Relaxed structures: LaRuIrP2

One point defect at a time was put into LaRuIrP2: Ru vacancy; La interstitial; H interstitial. The perfect cell has 30 atoms. Its lattice was held, and the atoms relaxed.

A neutral Ru vacancy in LaRuIrP2 (P4/nmm), 30-atom cell, relaxed in r2SCAN:
{"group": "C222", "cell": {"a": 5.976, "b": 17.928, "c": 9.508}, "sites": [["Ir", "4k", 0.25, 0.25, 0.6102], ["Ir", "8l", 0.2498, 0.0826, 0.3875], ["La", "4k", 0.25, 0.25, 0.2627], ["La", "8l", 0.2472, 0.0831, 0.7458], ["P", "2c", 0, 0.5, 0.5], ["P", "2d", 0, 0, 0.5], ["P", "4h", 0, 0.1661, 0.5], ["P", "4h", 0, 0.3343, 0.5], ["P", "4k", 0.25, 0.25, 0.873], ["P", "8l", 0.241, 0.4119, 0.1239], ["Ru", "2b", 0, 0.5, 0], ["Ru", "4g", 0, 0.1695, 0], ["Ru", "4g", 0, 0.3328, 0]]}

A neutral Ru vacancy in LaRuIrP2 (P4/nmm), 30-atom cell, relaxed in PBEsol:
{"group": "C222", "cell": {"a": 5.927, "b": 17.78, "c": 9.43}, "sites": [["Ir", "4k", 0.25, 0.25, 0.6121], ["Ir", "8l", 0.2494, 0.0825, 0.3851], ["La", "4k", 0.25, 0.25, 0.2617], ["La", "8l", 0.2481, 0.0833, 0.7463], ["P", "2c", 0, 0.5, 0.5], ["P", "2d", 0, 0, 0.5], ["P", "4h", 0, 0.1661, 0.5], ["P", "4h", 0, 0.3345, 0.5], ["P", "4k", 0.25, 0.25, 0.872], ["P", "8l", 0.2422, 0.4123, 0.1243], ["Ru", "2b", 0, 0.5, 0], ["Ru", "4g", 0, 0.1692, 0], ["Ru", "4g", 0, 0.3326, 0]]}

A neutral La interstitial in LaRuIrP2 (P4/nmm), 30-atom cell, relaxed in r2SCAN:
31
Lattice="4.2256 4.2256 0 -4.2256 8.4512 0 0 0 9.5081" pbc="T T T"
Ru 0 4.226 0.02
Ru 2.113 6.338 0.006
P 0 10.564 0.484
P -0.066 2.179 1.203
P 0.066 6.272 1.203
La -3.307 7.901 2.403
La -0.919 9.001 2.403
La -1.971 4.209 2.493
La 1.971 4.242 2.493
Ir -0.006 2.064 3.674
Ir 0.006 6.388 3.674
Ir 0 10.564 4.277
P 0 4.226 4.732
P 2.113 6.338 4.73
P 1.985 2.124 4.861
P -1.985 6.328 4.861
P -0.06 0.136 4.996
P 0.06 8.316 4.996
Ir -2.033 4.18 5.838
Ir 2.033 4.271 5.838
Ir -2.113 8.451 5.863
La -0.029 2.163 7.066
La 0.029 6.288 7.066
La 0 10.564 7.114
P -2.113 8.451 8.218
P -2.017 4.173 8.258
P 2.017 4.278 8.258
Ru 2.015 2.113 9.421
Ru 4.18 4.313 9.358
Ru -2.015 6.338 9.421
Ru 0.045 8.364 9.358

A neutral La interstitial in LaRuIrP2 (P4/nmm), 30-atom cell, relaxed in PBEsol:
31
Lattice="4.1908 4.1908 0 -4.1908 8.3816 0 0 0 9.43" pbc="T T T"
Ru 0 4.191 0.019
Ru 2.095 6.286 0.003
P 0 10.477 0.487
P -0.069 2.163 1.202
P 0.069 6.218 1.202
La -3.286 7.858 2.378
La -0.905 8.905 2.378
La -1.97 4.188 2.467
La 1.97 4.194 2.467
Ir -0.014 2.051 3.625
Ir 0.014 6.331 3.625
Ir 0 10.477 4.234
P 0 4.191 4.687
P 2.095 6.286 4.692
P 1.962 2.108 4.818
P -1.962 6.273 4.818
P -0.062 0.138 4.958
P 0.062 8.244 4.958
Ir -2.015 4.148 5.807
Ir 2.015 4.234 5.807
Ir -2.095 8.382 5.818
La -0.03 2.143 7.009
La 0.03 6.239 7.009
La 0 10.477 7.058
P -2.001 4.146 8.188
P 2.001 4.236 8.188
P -2.095 8.382 8.151
Ru 4.142 4.286 9.281
Ru 0.049 8.286 9.281
Ru 1.991 2.095 9.353
Ru -1.991 6.287 9.353

A neutral H interstitial in LaRuIrP2 (P4/nmm), 30-atom cell, relaxed in r2SCAN:
31
Lattice="4.2256 4.2256 0 -4.2256 8.4512 0 0 0 9.5081" pbc="T T T"
Ru 2.108 2.113 0.049
Ru -0.019 4.222 0.022
Ru 4.221 4.226 0.03
Ru 2.084 6.326 0.007
Ru -2.094 6.351 0.007
Ru 0.009 8.455 0.022
P -0.081 2.112 1.179
P -0.005 6.338 1.191
P 0.072 10.565 1.179
H 2.108 2.113 1.682
La 2.102 4.256 2.512
La -2.112 8.421 2.512
La 2.108 8.451 2.499
Ir -0.022 2.117 3.717
Ir -0.005 6.338 3.716
Ir 0.012 10.56 3.717
P 2.108 2.113 4.763
P -0.01 4.219 4.781
P 4.221 4.226 4.777
P -2.113 6.329 4.786
P 2.103 6.348 4.786
P 0 8.458 4.781
Ir 2.105 4.236 5.831
Ir -2.115 8.441 5.831
Ir 2.108 8.451 5.852
La -0.005 6.338 7.047
La 0.026 2.108 7.07
La -0.036 10.569 7.07
P 2.102 4.187 8.334
P -2.112 8.489 8.334
P 2.108 8.451 8.348

A neutral H interstitial in LaRuIrP2 (P4/nmm), 30-atom cell, relaxed in PBEsol:
31
Lattice="4.1908 4.1908 0 -4.1908 8.3816 0 0 0 9.43" pbc="T T T"
Ru 2.09 2.095 0.041
Ru -0.016 4.188 0.021
Ru 4.186 4.191 0.028
Ru -2.079 6.296 0.006
Ru 2.069 6.276 0.006
Ru 0.006 8.384 0.021
P -0.068 2.095 1.185
P -0.005 6.286 1.193
P 0.058 10.478 1.185
H 2.091 2.095 1.698
La 2.087 4.225 2.479
La -2.097 8.347 2.479
La 2.09 8.382 2.467
Ir -0.018 2.1 3.66
Ir -0.005 6.286 3.664
Ir 0.008 10.472 3.66
P 2.09 2.095 4.724
P -0.009 4.185 4.741
P 4.186 4.191 4.736
P -2.097 6.276 4.744
P 2.087 6.296 4.744
P 0 8.387 4.741
Ir 2.088 4.201 5.803
Ir -2.098 8.371 5.803
Ir 2.09 8.382 5.821
La 0.025 2.092 7.021
La -0.005 6.286 6.998
La -0.035 10.481 7.021
P 2.087 4.157 8.258
P -2.097 8.415 8.258
P 2.09 8.382 8.27
